Monoclinic Pb4Sn3SeTe6 from first principles

Pb4Sn3SeTe6 was modelled from Pb4Cd3SeTe6 (C2/m; itself made from PbTe by substitution) by replacing Cd by Sn.

r2SCAN: meta-GGA DFT (our DFT code), gave the structure
HSE06: hybrid DFT (VASP), at the r2SCAN geometry
PBEsol: plane-wave DFT (our DFT code), relaxed for itself
HSE12+SOC: hybrid DFT (our DFT code), at the r2SCAN geometry

Computing times, on virtual CPUs of a shared Intel Xeon server
Method | k-points | One run
r2SCAN (our DFT code) | 6×6×2 | 2 min on 4 CPUs
PBEsol (our DFT code) | 6×6×2 | 2.6 min on 2 CPUs
r2SCAN+rVV10 (our DFT code) | 6×6×2 | 3.3 min on 2 CPUs
HSE12+SOC (our DFT code) | 4×4×1 | 18 min on 8 CPUs
HSE06 (VASP) | 4×4×1 | not given
One run is the wall time to compute the 14-atom cell from scratch, at fixed geometry with those k-points, plus any analysis of its bands, orbitals and charges, which differs between methods.

HSE12 is a refit of the screened hybrid HSE06, with more exact exchange.

The crystal is monoclinic (C2/m). Its primitive cell in POSCAR format:
Pb4Sn3SeTe6
1.0
7.5265 -2.2683 -0.0033
7.5265 2.2683 -0.0033
-1.3749 0 13.5351
Se Sn Te Pb
1 3 6 4
Direct
0.5 0.5 0.5
0.7168 0.7168 0.8585
0 0 0
0.2832 0.2832 0.1415
0.781 0.781 0.6441
0.0748 0.0748 0.7903
0.3582 0.3582 0.9284
0.6418 0.6418 0.0716
0.9252 0.9252 0.2097
0.219 0.219 0.3559
0.5693 0.5693 0.2901
0.8652 0.8652 0.4329
0.1348 0.1348 0.5671
0.4307 0.4307 0.7099

Sn has 6 Te at 3.16 to 3.22 Å.

The polar vibrations of monochalcogenides of Ge, Sn or Pb are sensitive to the pseudopotential, the basis and, with a narrow gap or none, the k-mesh. Under one functional, two programs can differ on them by tens of cm⁻¹, and even on whether the cell is stable, so a difference between methods needn't come from the functional. At 0 K, r2SCAN finds it unstable, with imaginary vibration at the zone centre (down to 28i cm⁻¹), though PBEsol finds no imaginary vibration at the zone centre.

Property | Method and value
Band gap (eV) | r2SCAN gives 0.38, HSE06 gives 0.51, PBEsol gives 0.04, HSE12+SOC gives 0.02
Formation energy (eV/atom) | r2SCAN gives −0.421, PBEsol gives −0.355
Volume per atom (Å³) | r2SCAN gives 33.01, PBEsol gives 31.71
Bulk modulus (GPa) | PBEsol gives 46
Harmonic-mean hole mass (m_e) | r2SCAN gives 0.07
Shear modulus (GPa) | PBEsol gives 28

In r2SCAN the valence edge is mainly Te p and Sn s; the conduction edge is mainly Pb p and Sn p.